Ga3B4As4Sb3 (R3m)

Ga3B4As4Sb3 was derived from Ga3Al4As4Sb3 (R3m; itself made from AlAs by substitution) by replacing Al by B.

VASP relaxed the cell in r2SCAN, with PBE PAW potentials (B, Ga_d, As, Sb), a 520 eV cutoff, Gaussian smearing of 0.1 eV. A copy was also relaxed with PBEsol (VASP) and the machine-learned potential MACE-MPA-0.

Computing times, on virtual CPUs of a shared Intel Xeon server
Method | k-points | One run
r2SCAN (VASP) | 9×9×9 | 3.1 min on 12 CPUs
PBEsol (VASP) | 9×9×9 | 2.7 min on 8 CPUs
HSE06 (VASP) | 5×5×5 | 1.8 h on 16 CPUs
MACE-MPA-0 | n/a | under 1 s on 1 CPU
One run is the wall time to compute the 14-atom cell from scratch, at fixed geometry with those k-points, plus any analysis of its bands, orbitals and charges, which differs between methods.

An atom moved by 1.3 Å as the cell relaxed, so its bonds may not be those that it was built with. The cell's proportions changed by 47% as it relaxed. A machine-learned potential finds that this structure, once disturbed, distorts and gains at least 25 meV per atom. The density of states is a broadened average over interpolated bands, and can be 20% or more from the value at the Fermi level itself.

The crystal is trigonal, R3m (No. 160, hexagonal axes), with a = 3.312 Å, c = 85.727 Å. Its sites are B 3a (0, 0, 0.7132), 3a (0, 0, 0.1446), 3a (0, 0, 0.5816), 3a (0, 0, 0.2808); Ga 3a (0, 0, 0.9859), 3a (0, 0, 0.4183), 3a (0, 0, 0.8498); As 3a (0, 0, 0.3874), 3a (0, 0, 0.8190), 3a (0, 0, 0.2564), 3a (0, 0, 0.9555); Sb 3a (0, 0, 0.6857), 3a (0, 0, 0.1171), 3a (0, 0, 0.5548).

At 0 K, MACE-MPA-0 finds it unstable, with imaginary vibration in a supercell of 56 atoms (down to 61i cm⁻¹). In r2SCAN it is unstable against its elements.

Property | Method and value
Formation energy (eV/atom) | r2SCAN gives 0.189, PBEsol gives 0.190, MACE-MPA-0 gives 0.168
Volume per atom (Å³) | r2SCAN gives 19.39, PBEsol gives 18.75, MACE-MPA-0 gives 19.34
Density of states within 0.4 eV of E_F (states/eV per atom) | r2SCAN gives 0.30, PBEsol gives 0.32

It has no band gap in r2SCAN.